Computed properties of KNa3I4 (Pm-3m)

This crystal was built from NaI (Fm-3m) by replacing 25% of the Na by K in an ordered pattern.

We optimised the atoms and lattice with plane-wave PBEsol in Quantum ESPRESSO, keeping the symmetry. We then ran the hybrid HSE06 (VASP) on the result. For comparison we relaxed it with the machine-learned potential PET-OMAD-S.

Computing times, on virtual CPUs of a shared server
Method | k-points | One run
PBEsol (Quantum ESPRESSO) | 4×4×4 | 2.7 min on 1 CPU
r2SCAN (VASP) | 4×4×4 | not given
HSE06 (VASP) | 2×2×2 | not given
PET-OMAD-S | n/a | under 1 s on 1 CPU
One run is the wall time to compute the 8-atom cell from scratch, at fixed geometry with those k-points, plus any analysis of its bands, orbitals and charges, which differs between methods.

Spin-orbit coupling is left out of the properties listed below, though the crystal holds I. The formation energy's elemental references include the I2 molecule. The thermal expansion is from quasi-harmonic theory to first order, for the perfect crystal. Against 85 measured crystals, PBEsol's mean coefficient was typically 8% off in insulators and 12% in metals, mostly too low, and one time in ten a quarter off or more. The phonons were computed in supercells, with k-meshes of their own. The learned potential's expansion is only a rough guide: typically 10% off PBEsol's, and at times a third or more.

The crystal is cubic (Pm-3m). Its primitive cell in extended XYZ format, in Å:
8
Lattice="6.5836 0 0 0 6.5836 0 0 0 6.5836" pbc="T T T"
K 0 0 0
Na 0 3.292 3.292
Na 3.292 0 3.292
Na 3.292 3.292 0
I 3.292 3.292 3.292
I 3.292 0 0
I 0 3.292 0
I 0 0 3.292

At 0 K, PBEsol finds no imaginary vibration at the zone centre. Its PBEsol energy of mixing from NaI and KI in the Fm-3m structure is +24 meV/atom.

Method | Band gap (eV) | Formation energy (eV/atom) | Volume per atom (Å³) | Mean linear thermal expansion coefficient at 300 K (10⁻⁶/K)
PBEsol | 3.44 | −1.448 | 35.67 | 46.1
HSE06 | 4.60 | n/a | n/a | n/a
PET-OMAD-S | n/a | −1.406 | 35.87 | 42.2

In PBEsol the gap is direct in this ordered cell; the valence edge is mainly I p; the conduction edge is mainly Na s and I s.